Computed properties of Ba5CaAs6 (Amm2)

Ba5CaAs6 was derived from CaAs (P-62m) by replacing 83.3% of the Ca by Ba in an ordered pattern.

Method
Structure relaxed by r2SCAN in the program VASP. Also run on that structure: the hybrid HSE06 (VASP). Relaxed separately: PBEsol (VASP).

Computing times, on virtual CPUs of a shared AMD EPYC server
Method | k-points | One run
r2SCAN (VASP) | 5×5×6 | 5.2 min on 16 CPUs
PBEsol (VASP) | 5×5×6 | 4.7 min on 8 CPUs
SCAN+rVV10 (VASP) | 5×5×6 | 11 min on 6 CPUs
HSE06 (VASP) | 3×3×3 | 14 min on 16 CPUs
One run is the wall time to compute the 12-atom cell from scratch, at fixed geometry with those k-points, plus any analysis of its bands, orbitals and charges, which differs between methods.

Properties
Band gap (eV): r2SCAN gives 0.56, HSE06 gives 0.90, PBEsol gives 0.23
Formation energy (eV/atom): r2SCAN gives −1.290, PBEsol gives −1.067
Volume per atom (Å³): r2SCAN gives 34.64, PBEsol gives 33.27
Harmonic-mean electron mass (m_e): r2SCAN gives 0.294
Harmonic-mean hole mass (m_e): r2SCAN gives 0.86

In r2SCAN the gap is indirect; the valence edge is mainly As p; the conduction edge is mainly As p and As s.

Stability
At 0 K, the machine-learned potential PET-OMat-S finds no imaginary vibration in a supercell of 24 atoms. Its r2SCAN energy of mixing from CaAs and BaAs in the P-62m structure is +13 meV/atom.

Structure
The crystal is orthorhombic (Amm2). Its primitive cell in extended XYZ format, in Å:
12
Lattice="0 7.4857 4.2605 0 -7.4857 4.2605 6.5174 0 0" pbc="T T T"
Ba 0 -5.18 5.55
Ba 0 5.18 5.55
Ba 3.259 4.801 2.741
Ba 3.259 0 3.045
Ba 3.259 -4.801 2.741
Ca 0 0 5.83
As 1.998 0 8.416
As 4.519 0 8.416
As 1.261 -2.378 4.339
As 5.257 -2.378 4.339
As 1.261 2.378 4.339
As 5.257 2.378 4.339

Ba has 6 As at 3.29 to 3.52 Å; Ca has 6 As at 3.08 to 3.27 Å.